Relaxed structures: Ca2Pt3PdZn4

In Ca2Pt3PdZn4, one Zn atom in 16 (site 2 of 3) was replaced by Li, Cd or Au. All runs used one cell of 40 atoms, in which the atoms and the lattice relaxed.

Ca2Pt3PdZn4 (P-4m2), relaxed in r2SCAN:
{"group": "P-4m2", "cell": {"a": 4.171, "c": 10.584}, "sites": [["Ca", "2g", 0, 0.5, 0.7537], ["Pd", "1a", 0, 0, 0], ["Pt", "1b", 0.5, 0.5, 0], ["Pt", "2g", 0, 0.5, 0.3638], ["Zn", "1c", 0.5, 0.5, 0.5], ["Zn", "1d", 0, 0, 0.5], ["Zn", "2g", 0, 0.5, 0.132]]}

Ca2Pt3PdZn4 (P-4m2), relaxed in PBEsol:
{"group": "P-4m2", "cell": {"a": 4.112, "c": 10.683}, "sites": [["Ca", "2g", 0, 0.5, 0.7536], ["Pd", "1a", 0, 0, 0], ["Pt", "1b", 0.5, 0.5, 0], ["Pt", "2g", 0, 0.5, 0.3623], ["Zn", "1c", 0.5, 0.5, 0.5], ["Zn", "1d", 0, 0, 0.5], ["Zn", "2g", 0, 0.5, 0.1337]]}

Ca2Pt3PdZn4 (P-4m2), relaxed in r2SCAN+D3(BJ):
{"group": "P-4m2", "cell": {"a": 4.132, "c": 10.579}, "sites": [["Ca", "2g", 0, 0.5, 0.7534], ["Pd", "1a", 0, 0, 0], ["Pt", "1b", 0.5, 0.5, 0], ["Pt", "2g", 0, 0.5, 0.363], ["Zn", "1c", 0.5, 0.5, 0.5], ["Zn", "1d", 0, 0, 0.5], ["Zn", "2g", 0, 0.5, 0.1328]]}

Li substituting for Zn (site 2 of 3) in Ca2Pt3PdZn4 (P-4m2), 1 in 16, relaxed in r2SCAN:
{"group": "I-4m2", "cell": {"a": 8.307, "c": 21.301}, "sites": [["Ca", "8i", 0, 0.2489, 0.6266], ["Ca", "8i", 0, 0.2501, 0.1266], ["Li", "2b", 0, 0, 0.5], ["Pd", "2c", 0, 0.5, 0.25], ["Pd", "2d", 0, 0.5, 0.75], ["Pd", "4e", 0, 0, 0.2494], ["Pt", "8h", 0.2494, 0.2506, 0.75], ["Pt", "8i", 0, 0.249, 0.9318], ["Pt", "8i", 0, 0.2545, 0.4307], ["Zn", "2a", 0, 0, 0], ["Zn", "4f", 0, 0.5, 0.5011], ["Zn", "8g", 0.2474, 0.2474, 0.5], ["Zn", "8i", 0, 0.2494, 0.3157], ["Zn", "8i", 0, 0.2505, 0.8166]]}

Li substituting for Zn (site 2 of 3) in Ca2Pt3PdZn4 (P-4m2), 1 in 16, relaxed in PBEsol:
{"group": "I-4m2", "cell": {"a": 8.188, "c": 21.508}, "sites": [["Ca", "8i", 0, 0.2493, 0.6266], ["Ca", "8i", 0, 0.2504, 0.1266], ["Li", "2b", 0, 0, 0.5], ["Pd", "2c", 0, 0.5, 0.25], ["Pd", "2d", 0, 0.5, 0.75], ["Pd", "4e", 0, 0, 0.2495], ["Pt", "8h", 0.2495, 0.2505, 0.75], ["Pt", "8i", 0, 0.249, 0.931], ["Pt", "8i", 0, 0.2535, 0.4301], ["Zn", "2a", 0, 0, 0], ["Zn", "4f", 0, 0.5, 0.5008], ["Zn", "8g", 0.2478, 0.2478, 0.5], ["Zn", "8i", 0, 0.2493, 0.3166], ["Zn", "8i", 0, 0.2505, 0.8173]]}

Li substituting for Zn (site 2 of 3) in Ca2Pt3PdZn4 (P-4m2), 1 in 16, relaxed in r2SCAN+D3(BJ):
{"group": "I-4m2", "cell": {"a": 8.228, "c": 21.288}, "sites": [["Ca", "8i", 0, 0.249, 0.6264], ["Ca", "8i", 0, 0.2502, 0.1265], ["Li", "2b", 0, 0, 0.5], ["Pd", "2c", 0, 0.5, 0.25], ["Pd", "2d", 0, 0.5, 0.75], ["Pd", "4e", 0, 0, 0.2495], ["Pt", "8h", 0.2495, 0.2505, 0.75], ["Pt", "8i", 0, 0.249, 0.9314], ["Pt", "8i", 0, 0.2533, 0.4306], ["Zn", "2a", 0, 0, 0], ["Zn", "4f", 0, 0.5, 0.5009], ["Zn", "8g", 0.2476, 0.2476, 0.5], ["Zn", "8i", 0, 0.2494, 0.3162], ["Zn", "8i", 0, 0.2505, 0.8169]]}

Cd substituting for Zn (site 2 of 3) in Ca2Pt3PdZn4 (P-4m2), 1 in 16, relaxed in r2SCAN:
{"group": "I-4m2", "cell": {"a": 8.347, "c": 21.339}, "sites": [["Ca", "8i", 0, 0.2492, 0.1279], ["Ca", "8i", 0, 0.2498, 0.6286], ["Cd", "2b", 0, 0, 0.5], ["Pd", "2c", 0, 0.5, 0.25], ["Pd", "2d", 0, 0.5, 0.75], ["Pd", "4e", 0, 0, 0.2497], ["Pt", "8h", 0.2492, 0.2508, 0.75], ["Pt", "8i", 0, 0.2478, 0.931], ["Pt", "8i", 0, 0.2661, 0.4295], ["Zn", "2a", 0, 0, 0], ["Zn", "4f", 0, 0.5, 0.5039], ["Zn", "8g", 0.2494, 0.2494, 0], ["Zn", "8i", 0, 0.2501, 0.3149], ["Zn", "8i", 0, 0.2502, 0.8159]]}

Cd substituting for Zn (site 2 of 3) in Ca2Pt3PdZn4 (P-4m2), 1 in 16, relaxed in PBEsol:
{"group": "I-4m2", "cell": {"a": 8.223, "c": 21.552}, "sites": [["Ca", "8i", 0, 0.2488, 0.1282], ["Ca", "8i", 0, 0.2492, 0.628], ["Cd", "2b", 0, 0, 0.5], ["Pd", "2c", 0, 0.5, 0.25], ["Pd", "2d", 0, 0.5, 0.75], ["Pd", "4e", 0, 0, 0.2499], ["Pt", "8h", 0.2495, 0.2505, 0.75], ["Pt", "8i", 0, 0.2472, 0.9301], ["Pt", "8i", 0, 0.2669, 0.429], ["Zn", "2a", 0, 0, 0], ["Zn", "4f", 0, 0.5, 0.5043], ["Zn", "8g", 0.2491, 0.2491, 0], ["Zn", "8i", 0, 0.2501, 0.316], ["Zn", "8i", 0, 0.2505, 0.8166]]}

Cd substituting for Zn (site 2 of 3) in Ca2Pt3PdZn4 (P-4m2), 1 in 16, relaxed in r2SCAN+D3(BJ):
{"group": "I-4m2", "cell": {"a": 8.266, "c": 21.335}, "sites": [["Ca", "8i", 0, 0.2489, 0.128], ["Ca", "8i", 0, 0.2494, 0.6282], ["Cd", "2b", 0, 0, 0.5], ["Pd", "2c", 0, 0.5, 0.25], ["Pd", "2d", 0, 0.5, 0.75], ["Pd", "4e", 0, 0, 0.2497], ["Pt", "8h", 0.2493, 0.2507, 0.75], ["Pt", "8i", 0, 0.2475, 0.9305], ["Pt", "8i", 0, 0.2667, 0.4292], ["Zn", "2a", 0, 0, 0], ["Zn", "4f", 0, 0.5, 0.5042], ["Zn", "8g", 0.2493, 0.2493, 0], ["Zn", "8i", 0, 0.25, 0.3153], ["Zn", "8i", 0, 0.2505, 0.8162]]}

Au substituting for Zn (site 2 of 3) in Ca2Pt3PdZn4 (P-4m2), 1 in 16, relaxed in r2SCAN:
{"group": "I-4m2", "cell": {"a": 8.301, "c": 21.47}, "sites": [["Au", "2b", 0, 0, 0.5], ["Ca", "8i", 0, 0.2466, 0.6256], ["Ca", "8i", 0, 0.2514, 0.1274], ["Pd", "2c", 0, 0.5, 0.25], ["Pd", "2d", 0, 0.5, 0.75], ["Pd", "4e", 0, 0, 0.2478], ["Pt", "8h", 0.2469, 0.2531, 0.75], ["Pt", "8i", 0, 0.2503, 0.9324], ["Pt", "8i", 0, 0.2639, 0.427], ["Zn", "2a", 0, 0, 0], ["Zn", "4f", 0, 0.5, 0.5006], ["Zn", "8g", 0.2458, 0.2458, 0.5], ["Zn", "8i", 0, 0.2493, 0.3136], ["Zn", "8i", 0, 0.252, 0.8178]]}

Au substituting for Zn (site 2 of 3) in Ca2Pt3PdZn4 (P-4m2), 1 in 16, relaxed in PBEsol:
{"group": "I-4m2", "cell": {"a": 8.178, "c": 21.677}, "sites": [["Au", "2b", 0, 0, 0.5], ["Ca", "8i", 0, 0.2463, 0.6253], ["Ca", "8i", 0, 0.2506, 0.1279], ["Pd", "2c", 0, 0.5, 0.25], ["Pd", "2d", 0, 0.5, 0.75], ["Pd", "4e", 0, 0, 0.2479], ["Pt", "8h", 0.2473, 0.2527, 0.75], ["Pt", "8i", 0, 0.2497, 0.9315], ["Pt", "8i", 0, 0.2645, 0.4267], ["Zn", "2a", 0, 0, 0], ["Zn", "4f", 0, 0.5, 0.5011], ["Zn", "8g", 0.2458, 0.2458, 0.5], ["Zn", "8i", 0, 0.2492, 0.3148], ["Zn", "8i", 0, 0.2525, 0.8184]]}

Au substituting for Zn (site 2 of 3) in Ca2Pt3PdZn4 (P-4m2), 1 in 16, relaxed in r2SCAN+D3(BJ):
{"group": "I-4m2", "cell": {"a": 8.219, "c": 21.471}, "sites": [["Au", "2b", 0, 0, 0.5], ["Ca", "8i", 0, 0.2463, 0.6254], ["Ca", "8i", 0, 0.2507, 0.1276], ["Pd", "2c", 0, 0.5, 0.25], ["Pd", "2d", 0, 0.5, 0.75], ["Pd", "4e", 0, 0, 0.2478], ["Pt", "8h", 0.247, 0.253, 0.75], ["Pt", "8i", 0, 0.25, 0.9319], ["Pt", "8i", 0, 0.2647, 0.4267], ["Zn", "2a", 0, 0, 0], ["Zn", "4f", 0, 0.5, 0.501], ["Zn", "8g", 0.2458, 0.2458, 0.5], ["Zn", "8i", 0, 0.2492, 0.3141], ["Zn", "8i", 0, 0.2523, 0.8181]]}
